Relaxed structures: In4NAs2Sb

The amount of C in In4NAs2Sb was varied, by putting it in place of one As atom (site 1 of 2) in cells of 32 and 16 atoms. In each cell the atoms and the lattice relaxed.

In4NAs2Sb (Pmm2), relaxed in PBEsol (Quantum ESPRESSO):
{"group": "Pmm2", "cell": {"a": 4.152, "b": 4.213, "c": 11.773}, "sites": [["As", "1a", 0, 0, 0.9891], ["As", "1d", 0.5, 0.5, 0.7231], ["In", "1b", 0, 0.5, 0.4309], ["In", "1b", 0, 0.5, 0.8564], ["In", "1c", 0.5, 0, 0.1241], ["In", "1c", 0.5, 0, 0.592], ["N", "1a", 0, 0, 0.5108], ["Sb", "1d", 0.5, 0.5, 0.2737]]}

C substituting for As (site 1 of 2) in In4NAs2Sb (Pmm2), 12.5% C, relaxed in r2SCAN (VASP):
{"group": "Fmm2", "cell": {"a": 8.147, "b": 16.685, "c": 23.733}, "sites": [["As", "4a", 0, 0, 0.5039], ["As", "8c", 0, 0.2462, 0.0039], ["As", "16e", 0.2487, 0.121, 0.1339], ["C", "4a", 0, 0, 0.0075], ["In", "8b", 0.25, 0.25, 0.0732], ["In", "8b", 0.25, 0.25, 0.2868], ["In", "8c", 0, 0.1058, 0.9532], ["In", "8c", 0, 0.1223, 0.7013], ["In", "8c", 0, 0.125, 0.202], ["In", "8c", 0, 0.127, 0.4384], ["In", "8d", 0.2205, 0, 0.0626], ["In", "8d", 0.2483, 0, 0.2878], ["N", "4a", 0, 0, 0.2445], ["N", "4a", 0, 0, 0.7446], ["N", "8c", 0, 0.2499, 0.2434], ["Sb", "16e", 0.2343, 0.1251, 0.8648]]}

C substituting for As (site 1 of 2) in In4NAs2Sb (Pmm2), 12.5% C, relaxed in PBEsol (Quantum ESPRESSO):
{"group": "Fmm2", "cell": {"a": 8.08, "b": 16.501, "c": 23.804}, "sites": [["As", "4a", 0, 0, 0.5031], ["As", "8c", 0, 0.248, 0.0038], ["As", "16e", 0.2488, 0.1204, 0.1339], ["C", "4a", 0, 0, 0.0083], ["In", "8b", 0.25, 0.25, 0.0735], ["In", "8b", 0.25, 0.25, 0.2854], ["In", "8c", 0, 0.1062, 0.9549], ["In", "8c", 0, 0.1224, 0.7016], ["In", "8c", 0, 0.1243, 0.2022], ["In", "8c", 0, 0.1264, 0.4364], ["In", "8d", 0.2213, 0, 0.0623], ["In", "8d", 0.2491, 0, 0.288], ["N", "4a", 0, 0, 0.2453], ["N", "4a", 0, 0, 0.7448], ["N", "8c", 0, 0.2496, 0.2431], ["Sb", "16e", 0.2285, 0.126, 0.8651]]}

C substituting for As (site 1 of 2) in In4NAs2Sb (Pmm2), 25% C, relaxed in r2SCAN (VASP):
16
Lattice="-4.0688 4.0326 0 -4.0688 -4.0326 0 4.0688 0 11.8871" pbc="T T T"
In -6.383 0 1.143
In -1.754 0 1.143
Sb -2.034 -2.016 3.125
Sb -2.034 2.016 3.125
In -4.069 -1.973 5.065
In -4.069 1.973 5.065
N 0 0 6.037
N -4.069 0 6.137
In -1.98 0 7.16
In 1.98 0 7.16
As -2.034 -2.016 8.765
As -2.034 2.016 8.765
In 0 -2.259 10.393
In 0 2.259 10.393
C -4.069 0 11.727
As 0 0 11.78

C substituting for As (site 1 of 2) in In4NAs2Sb (Pmm2), 25% C, relaxed in PBEsol (Quantum ESPRESSO):
16
Lattice="-4.0379 4.0077 0 -4.0379 -4.0077 0 4.0379 0 11.8493" pbc="T T T"
In -6.339 0 1.145
In -1.736 0 1.145
Sb -2.019 -2.004 3.11
Sb -2.019 2.004 3.11
In -4.038 -1.959 5.054
In -4.038 1.959 5.054
N 0 0 6.01
N -4.038 0 6.119
In -1.964 0 7.125
In 1.964 0 7.125
As -2.019 -2.004 8.739
As -2.019 2.004 8.739
In 0 -2.253 10.367
In 0 2.253 10.367
C -4.038 0 11.693
As 0 0 11.743
